Relaxed structures: GaAlAs2

In GaAlAs2, one As atom in 18 (site 1 of 6) was replaced by C, Si or Sn. All runs used one cell of 36 atoms, in which the atoms and the lattice relaxed.

C substituting for As (site 1 of 6) in GaAlAs2 (P3m1), 1 in 18, relaxed in r2SCAN (VASP):
{"group": "P31m", "cell": {"a": 6.836, "c": 19.582}, "sites": [["Al", "1a", 0, 0, 0.023], ["Al", "1a", 0, 0, 0.3332], ["Al", "2b", "1/3", "2/3", 0.0044], ["Al", "2b", "1/3", "2/3", 0.3255], ["Al", "3c", 0, 0.2792, 0.1572], ["As", "1a", 0, 0, 0.4584], ["As", "1a", 0, 0, 0.7918], ["As", "2b", "1/3", "2/3", 0.1278], ["As", "2b", "1/3", "2/3", 0.4531], ["As", "2b", "1/3", "2/3", 0.7953], ["As", "3c", 0, 0.3237, 0.9635], ["As", "3c", 0, 0.3261, 0.2849], ["As", "3c", 0, 0.3356, 0.6248], ["C", "1a", 0, 0, 0.1244], ["Ga", "1a", 0, 0, 0.6669], ["Ga", "2b", "1/3", "2/3", 0.67], ["Ga", "3c", 0, 0.3291, 0.8393], ["Ga", "3c", 0, 0.3367, 0.4991]]}

C substituting for As (site 1 of 6) in GaAlAs2 (P3m1), 1 in 18, relaxed in PBE (VASP):
{"group": "P31m", "cell": {"a": 6.913, "c": 19.804}, "sites": [["Al", "1a", 0, 0, 0.0237], ["Al", "1a", 0, 0, 0.333], ["Al", "2b", "1/3", "2/3", 0.0051], ["Al", "2b", "1/3", "2/3", 0.3245], ["Al", "3c", 0, 0.2782, 0.1568], ["As", "1a", 0, 0, 0.4579], ["As", "1a", 0, 0, 0.7919], ["As", "2b", "1/3", "2/3", 0.1284], ["As", "2b", "1/3", "2/3", 0.4521], ["As", "2b", "1/3", "2/3", 0.7958], ["As", "3c", 0, 0.3235, 0.9645], ["As", "3c", 0, 0.3255, 0.2842], ["As", "3c", 0, 0.3359, 0.6245], ["C", "1a", 0, 0, 0.1245], ["Ga", "1a", 0, 0, 0.6667], ["Ga", "2b", "1/3", "2/3", 0.6703], ["Ga", "3c", 0, 0.3288, 0.8401], ["Ga", "3c", 0, 0.3371, 0.4986]]}

Si substituting for As (site 1 of 6) in GaAlAs2 (P3m1), 1 in 18, spin-polarized, relaxed in r2SCAN (VASP):
{"group": "P31m", "cell": {"a": 6.918, "c": 19.854}, "sites": [["Al", "1a", 0, 0, 0.0016], ["Al", "1a", 0, 0, 0.3328], ["Al", "2b", "1/3", "2/3", 0.0002], ["Al", "2b", "1/3", "2/3", 0.334], ["Al", "3c", 0, 0.3283, 0.1673], ["As", "1a", 0, 0, 0.4577], ["As", "1a", 0, 0, 0.7918], ["As", "2b", "1/3", "2/3", 0.1246], ["As", "2b", "1/3", "2/3", 0.4586], ["As", "2b", "1/3", "2/3", 0.7908], ["As", "3c", 0, 0.3328, 0.6249], ["As", "3c", 0, 0.3334, 0.9575], ["As", "3c", 0, 0.3349, 0.292], ["Ga", "1a", 0, 0, 0.668], ["Ga", "2b", "1/3", "2/3", 0.6671], ["Ga", "3c", 0, 0.3326, 0.5008], ["Ga", "3c", 0, 0.3347, 0.8342], ["Si", "1a", 0, 0, 0.1235]]}

Si substituting for As (site 1 of 6) in GaAlAs2 (P3m1), 1 in 18, spin-polarized, relaxed in PBE (VASP):
{"group": "P31m", "cell": {"a": 7.003, "c": 20.054}, "sites": [["Al", "1a", 0, 0, 0.0027], ["Al", "1a", 0, 0, 0.332], ["Al", "2b", "1/3", "2/3", 0.0009], ["Al", "2b", "1/3", "2/3", 0.3332], ["Al", "3c", 0, 0.3275, 0.1666], ["As", "1a", 0, 0, 0.457], ["As", "1a", 0, 0, 0.7921], ["As", "2b", "1/3", "2/3", 0.1252], ["As", "2b", "1/3", "2/3", 0.4578], ["As", "2b", "1/3", "2/3", 0.7914], ["As", "3c", 0, 0.3329, 0.6247], ["As", "3c", 0, 0.333, 0.9586], ["As", "3c", 0, 0.3348, 0.2915], ["Ga", "1a", 0, 0, 0.6679], ["Ga", "2b", "1/3", "2/3", 0.6672], ["Ga", "3c", 0, 0.3327, 0.5001], ["Ga", "3c", 0, 0.3343, 0.8348], ["Si", "1a", 0, 0, 0.1243]]}

Sn substituting for As (site 1 of 6) in GaAlAs2 (P3m1), 1 in 18, relaxed in r2SCAN (VASP):
{"group": "P31m", "cell": {"a": 6.946, "c": 19.981}, "sites": [["Al", "1a", 0, 0, 0.3336], ["Al", "1a", 0, 0, 0.992], ["Al", "2b", "1/3", "2/3", 0.338], ["Al", "2b", "1/3", "2/3", 0.9982], ["Al", "3c", 0, 0.3487, 0.1719], ["As", "1a", 0, 0, 0.4579], ["As", "1a", 0, 0, 0.7915], ["As", "2b", "1/3", "2/3", 0.1237], ["As", "2b", "1/3", "2/3", 0.461], ["As", "2b", "1/3", "2/3", 0.7888], ["As", "3c", 0, 0.3317, 0.6251], ["As", "3c", 0, 0.3372, 0.9547], ["As", "3c", 0, 0.3381, 0.2951], ["Ga", "1a", 0, 0, 0.668], ["Ga", "2b", "1/3", "2/3", 0.6657], ["Ga", "3c", 0, 0.3311, 0.502], ["Ga", "3c", 0, 0.3368, 0.8313], ["Sn", "1a", 0, 0, 0.122]]}

Sn substituting for As (site 1 of 6) in GaAlAs2 (P3m1), 1 in 18, relaxed in PBE (VASP):
{"group": "P31m", "cell": {"a": 7.031, "c": 20.207}, "sites": [["Al", "1a", 0, 0, 0.3328], ["Al", "1a", 0, 0, 0.9928], ["Al", "2b", "1/3", "2/3", 0.3375], ["Al", "2b", "1/3", "2/3", 0.9987], ["Al", "3c", 0, 0.3485, 0.1717], ["As", "1a", 0, 0, 0.457], ["As", "1a", 0, 0, 0.7919], ["As", "2b", "1/3", "2/3", 0.124], ["As", "2b", "1/3", "2/3", 0.4603], ["As", "2b", "1/3", "2/3", 0.7891], ["As", "3c", 0, 0.3317, 0.6248], ["As", "3c", 0, 0.3369, 0.9556], ["As", "3c", 0, 0.3382, 0.2947], ["Ga", "1a", 0, 0, 0.668], ["Ga", "2b", "1/3", "2/3", 0.6657], ["Ga", "3c", 0, 0.3312, 0.5013], ["Ga", "3c", 0, 0.3368, 0.832], ["Sn", "1a", 0, 0, 0.1224]]}
